Au2AgZn (R-3m)

The starting structure is a calculated one from the Alexandria database (agm003166493).

Our DFT code relaxed the cell in r2SCAN, with our DFT code's soft PAW datasets, plane waves to 500 eV, Gaussian smearing of 0.1 eV. A copy was also relaxed with PBEsol (our DFT code) and the machine-learned potential SevenNet-l3i5.

Computing times, on virtual CPUs of a shared AMD EPYC server
Method | k-points | One run
r2SCAN (our DFT code) | 14×14×14 | 92 s on 1 CPU
r2SCAN (VASP) | 14×14×14 | not given
PBEsol (our DFT code) | 14×14×14 | 55 s on 1 CPU
r2SCAN+SOC (our DFT code) | 14×14×14 | 92 s on 2 CPUs
HSE06 (our DFT code) | 13×13×13 | 47 s on 16 CPUs
SevenNet-l3i5 | n/a | under 1 s on 1 CPU
One run is the wall time to compute the 4-atom cell from scratch, at fixed geometry with those k-points, plus any analysis of its bands, orbitals and charges, which differs between methods.

The Fermi velocity is from interpolated bands, which at times puts it 10 to 20% too low. The density of states is a broadened average over interpolated bands, and can be 20% or more from the value at the Fermi level itself.

data_Au2AgZn
_symmetry_space_group_name_H-M 'R-3m'
_symmetry_Int_Tables_number 166
_cell_length_a 2.94
_cell_length_b 2.94
_cell_length_c 26.79
_cell_angle_alpha 90
_cell_angle_beta 90
_cell_angle_gamma 120
loop_
_atom_site_label
_atom_site_fract_x
_atom_site_fract_y
_atom_site_fract_z
Zn1 0 0 0.5
Ag1 0 0 0
Au1 0 0 0.2446

At 0 K, PBEsol finds no imaginary vibration at the zone centre.

Formation energy (eV/atom): r2SCAN gives −0.102, PBEsol gives −0.102, SevenNet-l3i5 gives −0.137
Volume per atom (Å³): r2SCAN gives 16.71, PBEsol gives 16.24, SevenNet-l3i5 gives 17.49
Bulk modulus (GPa): PBEsol gives 141, SevenNet-l3i5 gives 117
Density of states at E_F (states/eV per atom): r2SCAN gives 0.25, PBEsol gives 0.26
Shear modulus (GPa): PBEsol gives 27, SevenNet-l3i5 gives 14
Debye temperature from elasticity (K): PBEsol gives 182, SevenNet-l3i5 gives 133
Highest phonon at Γ (cm⁻¹): PBEsol gives 201, SevenNet-l3i5 gives 198
Mean Fermi velocity (10⁵ m/s): r2SCAN gives 12.1, PBEsol gives 11.7

It has no band gap in r2SCAN. It has none in HSE06 either.